Magnetic moments of SrV4Au3O12 (P-1)

The starting structure is that of SrFe4Cu3O12 (R-3), with Fe replaced by V, and Cu replaced by Au.

Method
VASP relaxed the atoms and the lattice in PBE+U, with PBE PAW potentials (O, V_pv, Sr_sv, Au), a 520 eV cutoff, Gaussian smearing of 0.05 eV, U = 3.25 eV on V d and 4×4×4 k-points along the computed cell's own vectors. r2SCAN was run once at that geometry, with no U, from the same starting spins. The spins are collinear and spin–orbit coupling is left out, so no moment has an orbital part. An atom's moment is the part within a sphere round it, so the atoms' moments needn't add up to the cell's. In a test, such moments on V to Ni lay typically 0.2 to 0.4 μB from measured ordered moments. In a test, a search of spin orders like the one below ended with antiparallel spins for three in four known antiferromagnets, and with parallel ones for seven in eight ferromagnets.

Computing times, on virtual CPUs of a shared server
Method | k-points | Work | Runs | Total CPU time
PBE+U (VASP) | 4×4×4 | 1 cell of 20 atoms, relaxed | 22 | 17 h
r2SCAN (VASP) | 4×4×4 | 1 cell of 20 atoms, fixed geometry | 1 | 1.8 h
A total includes any relaxation, mostly from another method's geometry, and further runs for band edges, spin states, other properties or references, whose cells and meshes can differ.

The relaxed crystal lies within 0.1 Å of the higher symmetry R-3. In a test of crystals so near a higher symmetry, about one in twenty had stopped over 1 meV per atom short of its minimum. The PBE+U formation energy is against the pure elements, each relaxed by the same method but with no U on V. It includes the fitted corrections of Wang et al. (2021) that the Materials Project uses: −0.687 eV for each O and −1.700 eV for each V. In a test on known compounds, such values lay typically 0.05 eV per atom from measured enthalpies, and over 0.18 in one case of ten. It doesn't show whether the crystal is stable against other compounds.

Results
Net spin moment of the 20-atom cell: PBE+U gives 1.00 μB, r2SCAN gives 0.89 μB
Formation energy: PBE+U gives −1.917 eV/atom
Volume: PBE+U gives 11.38 Å³ per atom

In PBE+U the state given has antiparallel spins that don't cancel, and a gap at the computed k-points. Its spins started with sizes of 3 μB on V. The crystal was first relaxed from a start with parallel spins, and two other patterns of signs were then tried at that geometry. The lower lay 12 meV per atom of V below the first state, so it was relaxed in its turn and was taken further. The first had parallel spins, with a net moment of 7.00 μB for this cell. An order that wasn't tried may lie lower. While the symmetry was kept, the lowest of these states had partly filled d levels and no gap. So it was relaxed again with no symmetry, which lets the d orbitals fill otherwise. That lowered it by 12 meV per atom, and gave the structure and values here. The orders weren't compared again. Any distortions of under 0.02 Å were then averaged out. The crystal started in the space group R-3 and ended in P-1. That change may belong to this one state at 0 K, and need not be seen in a sample.

Structure
The crystal is triclinic, P-1 (No. 2), with a = 6.658 Å, b = 6.659 Å, c = 6.660 Å, α = 109.5°, β = 109.5°, γ = 109.4°. These and the sites are of the conventional cell, and the computed one has 20 atoms.

Element | Site | Position | Spin moment in PBE+U (μB) | Spin moment in r2SCAN (μB)
O | 2i | 0.1986, 0.5219, 0.3226 | −0.03 | −0.04
O | 2i | 0.7951, 0.1258, 0.3145 | 0.03 | 0.04
O | 2i | 0.3751, 0.1655, 0.1891 | 0.01 | 0.02
O | 2i | 0.0225, 0.8256, 0.2015 | 0.01 | 0.01
O | 2i | 0.3285, 0.7041, 0.0212 | 0.00 | 0.00
O | 2i | 0.3241, 0.3025, 0.6243 | 0.00 | 0.00
V | 1h | 1/2, 1/2, 1/2 | 1.84 | 1.70
V | 1c | 0, 1/2, 0 | 1.84 | 1.69
V | 1d | 1/2, 0, 0 | −1.02 | −1.07
V | 1b | 0, 0, 1/2 | −1.80 | −1.59
Sr | 1f | 1/2, 0, 1/2 | 0.00 | 0.00
Au | 1a | 0, 0, 0 | 0.00 | −0.01
Au | 1e | 1/2, 1/2, 0 | 0.02 | 0.03
Au | 1g | 0, 1/2, 1/2 | 0.01 | 0.02